Relaxed structures: CdHgSTe

Biaxial strain was applied to CdHgSTe in the (100) plane. Positive strain is tensile. Indices refer to the conventional cell of the ordered crystal (P2). The atoms and the rest of the lattice relaxed, so that the only stress is the imposed one.

CdHgSTe (P2), -1.5% biaxial strain in the (100) plane, relaxed in PBE (VASP):
{"group": "P2", "cell": {"a": 7.901, "b": 4.278, "c": 9.876, "beta": 91.9}, "sites": [["Cd", "1d", 0.5, 0.8482, 0.5], ["Cd", "2e", 0.3092, 0.2766, 0.1824], ["Hg", "1b", 0, 0.3094, 0.5], ["Hg", "2e", 0.218, 0.8358, 0.858], ["S", "1c", 0.5, 0.0436, 0], ["S", "2e", 0.2654, 0.7671, 0.3232], ["Te", "1a", 0, 0.4591, 0], ["Te", "2e", 0.2814, 0.2903, 0.6613]]}

CdHgSTe (P2), +1.5% biaxial strain in the (100) plane, relaxed in PBE (VASP):
{"group": "P2", "cell": {"a": 7.696, "b": 4.408, "c": 10.177, "beta": 91.62}, "sites": [["Cd", "1d", 0.5, 0.8532, 0.5], ["Cd", "2e", 0.308, 0.2775, 0.1861], ["Hg", "1b", 0, 0.2851, 0.5], ["Hg", "2e", 0.2192, 0.84, 0.8586], ["S", "1c", 0.5, 0.0609, 0], ["S", "2e", 0.2692, 0.7688, 0.3205], ["Te", "1a", 0, 0.4682, 0], ["Te", "2e", 0.2803, 0.28, 0.6643]]}

CdHgSTe (P2), +3% biaxial strain in the (100) plane, relaxed in PBE (VASP):
{"group": "P2", "cell": {"a": 7.612, "b": 4.473, "c": 10.327, "beta": 91.4}, "sites": [["Cd", "1d", 0.5, 0.8568, 0.5], ["Cd", "2e", 0.309, 0.2816, 0.1878], ["Hg", "1b", 0, 0.255, 0.5], ["Hg", "2e", 0.2188, 0.846, 0.8604], ["S", "1c", 0.5, 0.0716, 0], ["S", "2e", 0.2721, 0.7724, 0.3189], ["Te", "1a", 0, 0.4736, 0], ["Te", "2e", 0.2784, 0.2715, 0.6653]]}

CdHgSTe (P2), +3% biaxial strain in the (100) plane, other dimensions held, relaxed in PBE (VASP):
{"group": "P2", "cell": {"a": 7.792, "b": 4.473, "c": 10.327, "beta": 91.79}, "sites": [["Cd", "1d", 0.5, 0.8606, 0.5], ["Cd", "2e", 0.3159, 0.2854, 0.1864], ["Hg", "1b", 0, 0.24, 0.5], ["Hg", "2e", 0.2159, 0.849, 0.8618], ["S", "1c", 0.5, 0.0697, 0], ["S", "2e", 0.279, 0.7748, 0.3172], ["Te", "1a", 0, 0.4779, 0], ["Te", "2e", 0.2747, 0.2667, 0.6645]]}
